Computed properties of Gd3Cd7 (Cmmm)

Gd3Cd7 was derived from Gd3Sn7 (Cmmm) by replacing Sn by Cd.

Method
The geometry is from PBEsol (420 eV cutoff) under symmetry constraints. Values from the hybrid HSE06, the machine-learned potential MACE-MPA-0 and r2SCAN follow a separate relaxation.

Computing times, on virtual CPUs of a shared AMD EPYC server
Method | k-points | One run
PBEsol | 7×7×7 | 96 s on 2 CPUs
r2SCAN | 7×7×7 | 88 s on 2 CPUs
HSE06 | 7×7×7 | 1.8 min on 16 CPUs
HSEsol | 7×7×7 | 1.7 min on 16 CPUs
MACE-MPA-0 | n/a | under 1 s on 1 CPU
One run is the wall time to compute the 10-atom cell from scratch, at fixed geometry with those k-points, plus any analysis of its bands, orbitals and charges, which differs between methods.

The cell's proportions changed by 49% as it relaxed. PBEsol: Without U the 4f levels lie too near the Fermi level. HSE06: An open 4f shell can settle in one of several states, which need not be the lowest. r2SCAN: Without U the 4f levels lie too near the Fermi level. HSE06 tends to make a metal's bands too wide and its moments too large, so a GGA is often nearer to measurement. The density of states is a broadened average over interpolated bands, and can be 20% or more from the value at the Fermi level itself. Bulk Gd3Cd7 was computed with parallel spins. At its relaxed geometry under PBEsol, the lower of two antiparallel starts ends within 15 meV per magnetic atom, so the true order is left open.

Structure
The crystal is orthorhombic, Cmmm (No. 65), with a = 4.916 Å, b = 19.816 Å, c = 4.731 Å. Its sites are Cd 2c (0, 1/2, 1/2), 4i (0, 0.1927, 0), 4i (0, 0.4077, 0), 4j (0, 0.1005, 1/2); Gd 2a (0, 0, 0), 4j (0, 0.3088, 1/2).

Stability
At 0 K, PBEsol finds no imaginary vibration at the zone centre.

Properties
Property | PBEsol | HSE06 | MACE-MPA-0 | r2SCAN
Formation energy (eV/atom) | −0.285 | −0.263 | −0.261 | −0.265
Spin moment per atom (μB) | 2.16 | 2.24 | n/a | 2.27
Volume per atom (Å³) | 23.05 | 24.41 | 24.71 | 23.92
Bulk modulus (GPa) | 61 | n/a | 49 | 58
Density of states at E_F (states/eV per atom) | 0.64 | 0.41 | n/a | 0.47
Shear modulus (GPa) | 23 | n/a | 20 | 19

It has no band gap in PBEsol, and the states at the Fermi level are mainly Gd d and Gd f. It has none in HSE06 or HSEsol either.